Relaxed structures: Cu4Cl3Br

The amount of Mg in Cu4Cl3Br was varied, by putting it in place of one Cu atom (site 2 of 4) in cells of 32 and 8 atoms. In each cell the atoms and the lattice relaxed.

Cu4Cl3Br (P3m1), relaxed in PBEsol (GPAW):
{"group": "P3m1", "cell": {"a": 3.788, "c": 12.573}, "sites": [["Br", "1a", 0, 0, 0.7454], ["Cl", "1a", 0, 0, 0.2493], ["Cl", "1c", "2/3", "1/3", 0.0067], ["Cl", "1c", "2/3", "1/3", 0.4926], ["Cu", "1a", 0, 0, 0.0662], ["Cu", "1a", 0, 0, 0.5527], ["Cu", "1c", "2/3", "1/3", 0.3099], ["Cu", "1c", "2/3", "1/3", 0.8271]]}

Mg substituting for Cu (site 2 of 4) in Cu4Cl3Br (P3m1), 6.25% Mg, relaxed in PBEsol (GPAW):
{"group": "P3m1", "cell": {"a": 7.616, "c": 12.74}, "sites": [["Br", "1c", "2/3", "1/3", 0.7401], ["Br", "3d", 0.1711, 0.3421, 0.7411], ["Cl", "1a", 0, 0, 0.0208], ["Cl", "1a", 0, 0, 0.4916], ["Cl", "1c", "2/3", "1/3", 0.2508], ["Cl", "3d", 0.1669, 0.3338, 0.2516], ["Cl", "3d", 0.5002, 0.0003, 0.4914], ["Cl", "3d", 0.5012, 0.0025, 0.0066], ["Cu", "1a", 0, 0, 0.3089], ["Cu", "1c", "2/3", "1/3", 0.0704], ["Cu", "1c", "2/3", "1/3", 0.5478], ["Cu", "3d", 0.1667, 0.3335, 0.5455], ["Cu", "3d", 0.1742, 0.3484, 0.0709], ["Cu", "3d", 0.5004, 0.0007, 0.3089], ["Cu", "3d", 0.5048, 0.0095, 0.8294], ["Mg", "1a", 0, 0, 0.834]]}

Mg substituting for Cu (site 2 of 4) in Cu4Cl3Br (P3m1), 25% Mg, relaxed in PBEsol (GPAW):
8
Lattice="3.2367 0 -1.8687 -3.2367 0 -1.8687 0 13.892 0" pbc="T T T"
Cl 1.079 0.473 -1.869
Cu 1.079 4.332 -1.869
Cl 1.079 6.618 -1.869
Mg 1.079 11.672 -1.869
Cu 0 1.203 0
Cl 0 3.518 0
Cu 0 7.469 0
Br 0 9.864 0
